Relaxed structures: Y2Cu4AlGe3

In Y2Cu4AlGe3, one Al atom in 4 was replaced by Zn or In. All runs used one cell of 40 atoms, in which the atoms and the lattice relaxed.

Y2Cu4AlGe3 (P-4m2), relaxed in r2SCAN:
{"group": "P-4m2", "cell": {"a": 3.996, "c": 10.398}, "sites": [["Al", "1c", 0.5, 0.5, 0.5], ["Cu", "1a", 0, 0, 0], ["Cu", "1b", 0.5, 0.5, 0], ["Cu", "2g", 0, 0.5, 0.6385], ["Ge", "1d", 0, 0, 0.5], ["Ge", "2g", 0, 0.5, 0.8656], ["Y", "2g", 0, 0.5, 0.2412]]}

Y2Cu4AlGe3 (P-4m2), relaxed in PBEsol:
{"group": "P-4m2", "cell": {"a": 3.97, "c": 10.327}, "sites": [["Al", "1c", 0.5, 0.5, 0.5], ["Cu", "1a", 0, 0, 0], ["Cu", "1b", 0.5, 0.5, 0], ["Cu", "2g", 0, 0.5, 0.6391], ["Ge", "1d", 0, 0, 0.5], ["Ge", "2g", 0, 0.5, 0.8657], ["Y", "2g", 0, 0.5, 0.2412]]}

Y2Cu4AlGe3 (P-4m2), relaxed in r2SCAN+SOC:
{"group": "P-4m2", "cell": {"a": 3.996, "c": 10.398}, "sites": [["Al", "1c", 0.5, 0.5, 0.5], ["Cu", "1a", 0, 0, 0], ["Cu", "1b", 0.5, 0.5, 0], ["Cu", "2g", 0, 0.5, 0.6385], ["Ge", "1d", 0, 0, 0.5], ["Ge", "2g", 0, 0.5, 0.8656], ["Y", "2g", 0, 0.5, 0.2412]]}

Y2Cu4AlGe3 (P-4m2), relaxed in HSE06:
{"group": "P-4m2", "cell": {"a": 4.003, "c": 10.508}, "sites": [["Al", "1c", 0.5, 0.5, 0.5], ["Cu", "1a", 0, 0, 0], ["Cu", "1b", 0.5, 0.5, 0], ["Cu", "2g", 0, 0.5, 0.6396], ["Ge", "1d", 0, 0, 0.5], ["Ge", "2g", 0, 0.5, 0.8651], ["Y", "2g", 0, 0.5, 0.2387]]}

Y2Cu4AlGe3 (P-4m2), relaxed in HISS:
{"group": "P-4m2", "cell": {"a": 3.987, "c": 10.505}, "sites": [["Al", "1c", 0.5, 0.5, 0.5], ["Cu", "1a", 0, 0, 0], ["Cu", "1b", 0.5, 0.5, 0], ["Cu", "2g", 0, 0.5, 0.6401], ["Ge", "1d", 0, 0, 0.5], ["Ge", "2g", 0, 0.5, 0.8652], ["Y", "2g", 0, 0.5, 0.2377]]}

Zn substituting for Al in Y2Cu4AlGe3 (P-4m2), 1 in 4, relaxed in r2SCAN:
{"group": "I-4m2", "cell": {"a": 8.015, "c": 20.664}, "sites": [["Al", "2d", 0, 0.5, 0.75], ["Al", "4e", 0, 0, 0.2502], ["Cu", "2a", 0, 0, 0], ["Cu", "2b", 0, 0, 0.5], ["Cu", "4f", 0, 0.5, 0.5], ["Cu", "8g", 0.25, 0.25, 0], ["Cu", "8i", 0, 0.2485, 0.1812], ["Cu", "8i", 0, 0.2504, 0.6811], ["Ge", "8h", 0.2497, 0.2503, 0.25], ["Ge", "8i", 0, 0.2497, 0.5671], ["Ge", "8i", 0, 0.2506, 0.0673], ["Y", "8i", 0, 0.2499, 0.379], ["Y", "8i", 0, 0.2502, 0.8794], ["Zn", "2c", 0, 0.5, 0.25]]}

Zn substituting for Al in Y2Cu4AlGe3 (P-4m2), 1 in 4, relaxed in PBEsol:
{"group": "I-4m2", "cell": {"a": 7.953, "c": 20.567}, "sites": [["Al", "2d", 0, 0.5, 0.75], ["Al", "4e", 0, 0, 0.2501], ["Cu", "2a", 0, 0, 0], ["Cu", "2b", 0, 0, 0.5], ["Cu", "4f", 0, 0.5, 0.5001], ["Cu", "8g", 0.2499, 0.2499, 0.5], ["Cu", "8i", 0, 0.2489, 0.1807], ["Cu", "8i", 0, 0.2502, 0.6808], ["Ge", "8h", 0.2492, 0.2508, 0.25], ["Ge", "8i", 0, 0.2497, 0.5672], ["Ge", "8i", 0, 0.2505, 0.0672], ["Y", "8i", 0, 0.2501, 0.3789], ["Y", "8i", 0, 0.2502, 0.8794], ["Zn", "2c", 0, 0.5, 0.25]]}

Zn substituting for Al in Y2Cu4AlGe3 (P-4m2), 1 in 4, relaxed in HSE06:
{"group": "I-4m2", "cell": {"a": 8.043, "c": 20.835}, "sites": [["Al", "2d", 0, 0.5, 0.75], ["Al", "4e", 0, 0, 0.2507], ["Cu", "2a", 0, 0, 0], ["Cu", "2b", 0, 0, 0.5], ["Cu", "4f", 0, 0.5, 0.0001], ["Cu", "8g", 0.2496, 0.2496, 0], ["Cu", "8i", 0, 0.2467, 0.1808], ["Cu", "8i", 0, 0.2506, 0.6805], ["Ge", "8h", 0.2498, 0.2502, 0.25], ["Ge", "8i", 0, 0.2501, 0.567], ["Ge", "8i", 0, 0.2508, 0.0674], ["Y", "8i", 0, 0.2489, 0.3807], ["Y", "8i", 0, 0.2504, 0.8804], ["Zn", "2c", 0, 0.5, 0.25]]}

Zn substituting for Al in Y2Cu4AlGe3 (P-4m2), 1 in 4, relaxed in HISS:
{"group": "I-4m2", "cell": {"a": 8.014, "c": 20.81}, "sites": [["Al", "2d", 0, 0.5, 0.75], ["Al", "4e", 0, 0, 0.2508], ["Cu", "2a", 0, 0, 0], ["Cu", "2b", 0, 0, 0.5], ["Cu", "4f", 0, 0.5, 0.0001], ["Cu", "8g", 0.2496, 0.2496, 0], ["Cu", "8i", 0, 0.2466, 0.1807], ["Cu", "8i", 0, 0.2507, 0.6803], ["Ge", "8h", 0.25, 0.25, 0.25], ["Ge", "8i", 0, 0.2501, 0.5669], ["Ge", "8i", 0, 0.2509, 0.0674], ["Y", "8i", 0, 0.2487, 0.3811], ["Y", "8i", 0, 0.2504, 0.8807], ["Zn", "2c", 0, 0.5, 0.25]]}

In substituting for Al in Y2Cu4AlGe3 (P-4m2), 1 in 4, relaxed in r2SCAN:
{"group": "I-4m2", "cell": {"a": 8.027, "c": 20.873}, "sites": [["Al", "2d", 0, 0.5, 0.75], ["Al", "4e", 0, 0, 0.2521], ["Cu", "2a", 0, 0, 0], ["Cu", "2b", 0, 0, 0.5], ["Cu", "4f", 0, 0.5, 0.0004], ["Cu", "8g", 0.2498, 0.2498, 0], ["Cu", "8i", 0, 0.2378, 0.1794], ["Cu", "8i", 0, 0.2513, 0.6795], ["Ge", "8h", 0.2446, 0.2554, 0.75], ["Ge", "8i", 0, 0.2498, 0.0667], ["Ge", "8i", 0, 0.2502, 0.5665], ["In", "2c", 0, 0.5, 0.25], ["Y", "8i", 0, 0.2491, 0.3811], ["Y", "8i", 0, 0.2508, 0.8809]]}

In substituting for Al in Y2Cu4AlGe3 (P-4m2), 1 in 4, relaxed in PBEsol:
{"group": "I-4m2", "cell": {"a": 7.974, "c": 20.723}, "sites": [["Al", "2d", 0, 0.5, 0.75], ["Al", "4e", 0, 0, 0.2523], ["Cu", "2a", 0, 0, 0], ["Cu", "2b", 0, 0, 0.5], ["Cu", "4f", 0, 0.5, 0.0004], ["Cu", "8g", 0.2498, 0.2498, 0], ["Cu", "8i", 0, 0.2378, 0.1792], ["Cu", "8i", 0, 0.2514, 0.6792], ["Ge", "8h", 0.2449, 0.2551, 0.75], ["Ge", "8i", 0, 0.2499, 0.0666], ["Ge", "8i", 0, 0.2501, 0.5664], ["In", "2c", 0, 0.5, 0.25], ["Y", "8i", 0, 0.2493, 0.3809], ["Y", "8i", 0, 0.2508, 0.8808]]}

In substituting for Al in Y2Cu4AlGe3 (P-4m2), 1 in 4, relaxed in r2SCAN+SOC:
{"group": "I-4m2", "cell": {"a": 8.027, "c": 20.87}, "sites": [["Al", "2d", 0, 0.5, 0.75], ["Al", "4e", 0, 0, 0.252], ["Cu", "2a", 0, 0, 0], ["Cu", "2b", 0, 0, 0.5], ["Cu", "4f", 0, 0.5, 0.0004], ["Cu", "8g", 0.2498, 0.2498, 0], ["Cu", "8i", 0, 0.2378, 0.1794], ["Cu", "8i", 0, 0.2512, 0.6795], ["Ge", "8h", 0.2446, 0.2554, 0.75], ["Ge", "8i", 0, 0.2498, 0.0667], ["Ge", "8i", 0, 0.2501, 0.5665], ["In", "2c", 0, 0.5, 0.25], ["Y", "8i", 0, 0.2491, 0.3811], ["Y", "8i", 0, 0.2508, 0.8808]]}

In substituting for Al in Y2Cu4AlGe3 (P-4m2), 1 in 4, relaxed in HSE06:
{"group": "I-4m2", "cell": {"a": 8.041, "c": 21.093}, "sites": [["Al", "2d", 0, 0.5, 0.75], ["Al", "4e", 0, 0, 0.2522], ["Cu", "2a", 0, 0, 0], ["Cu", "2b", 0, 0, 0.5], ["Cu", "4f", 0, 0.5, 0.0004], ["Cu", "8g", 0.2498, 0.2498, 0], ["Cu", "8i", 0, 0.2375, 0.1789], ["Cu", "8i", 0, 0.2513, 0.6789], ["Ge", "8h", 0.2446, 0.2554, 0.75], ["Ge", "8i", 0, 0.2499, 0.0669], ["Ge", "8i", 0, 0.2501, 0.5667], ["In", "2c", 0, 0.5, 0.25], ["Y", "8i", 0, 0.2491, 0.3823], ["Y", "8i", 0, 0.251, 0.8822]]}

In substituting for Al in Y2Cu4AlGe3 (P-4m2), 1 in 4, relaxed in HISS:
{"group": "I-4m2", "cell": {"a": 8.008, "c": 21.089}, "sites": [["Al", "2d", 0, 0.5, 0.75], ["Al", "4e", 0, 0, 0.252], ["Cu", "2a", 0, 0, 0], ["Cu", "2b", 0, 0, 0.5], ["Cu", "4f", 0, 0.5, 0.0004], ["Cu", "8g", 0.2499, 0.2499, 0], ["Cu", "8i", 0, 0.2379, 0.1787], ["Cu", "8i", 0, 0.2512, 0.6787], ["Ge", "8h", 0.2445, 0.2555, 0.75], ["Ge", "8i", 0, 0.25, 0.0669], ["Ge", "8i", 0, 0.25, 0.5667], ["In", "2c", 0, 0.5, 0.25], ["Y", "8i", 0, 0.2491, 0.3827], ["Y", "8i", 0, 0.251, 0.8827]]}
